ReOs7 (P-6m2)

This crystal was modelled from Re (P63/mmc) by replacing 87.5% of the Re by Os in an ordered pattern.

r2SCAN: meta-GGA DFT (VASP), gave the structure
PET-OMAD-S: machine-learned potential, relaxed for itself

Computing times, on virtual CPUs of a shared Intel Xeon server
Method | k-points | One run
r2SCAN (VASP) | 8×8×8 | 4.4 min on 1 CPU
LAK (VASP) | 8×8×8 | 4.6 min on 1 CPU
PET-OMAD-S | n/a | under 1 s on 1 CPU
One run is the wall time to compute the 8-atom cell from scratch, at fixed geometry with those k-points, plus any analysis of its bands, orbitals and charges, which differs between methods.

The thermal expansion is from quasi-harmonic theory to first order, for the perfect crystal. Against 74 measured crystals, r2SCAN's mean coefficient was typically 10% off, and one time in ten 30% or more. PBEsol's was no worse, at 9% and 21%. The phonons were computed in supercells, with k-meshes of their own and a smearing of 0.3 eV. The learned potential's expansion is only a rough guide: typically 10% off PBEsol's, and at times a third or more. A metal's electrons add a small part, which the learned potential leaves out. The heat capacity is that of harmonic phonons and any free electrons at the static lattice, with the work of expansion. Against 65 measured crystals, the heat capacity in r2SCAN or PBEsol was typically 1.5% off, and one time in ten 5% or more.

data_ReOs7
_symmetry_space_group_name_H-M 'P-6m2'
_symmetry_Int_Tables_number 187
_cell_length_a 5.49
_cell_length_b 5.49
_cell_length_c 4.326
_cell_angle_alpha 90
_cell_angle_beta 90
_cell_angle_gamma 120
loop_
_atom_site_label
_atom_site_fract_x
_atom_site_fract_y
_atom_site_fract_z
Os1 0.1656 0.3312 0
Os2 0.6667 0.3333 0
Os3 0.3374 0.1687 0.5
Re1 0.3333 0.6667 0.5

At 0 K, r2SCAN finds no imaginary vibration at the zone centre. Its r2SCAN energy of mixing from Re and Os in the P63/mmc structure is −47 meV/atom.

Property | r2SCAN | PET-OMAD-S
Formation energy (eV/atom) | −0.053 | −0.030
Volume per atom (Å³) | 14.11 | 13.94
Mean linear thermal expansion coefficient at 300 K (10⁻⁶/K) | 4.78 | 4.60
Heat capacity at constant pressure at 300 K (J/(K·mol of atoms)) | 24.2 | 23.8

It has no band gap in r2SCAN, and the states at the Fermi level are mainly Os d.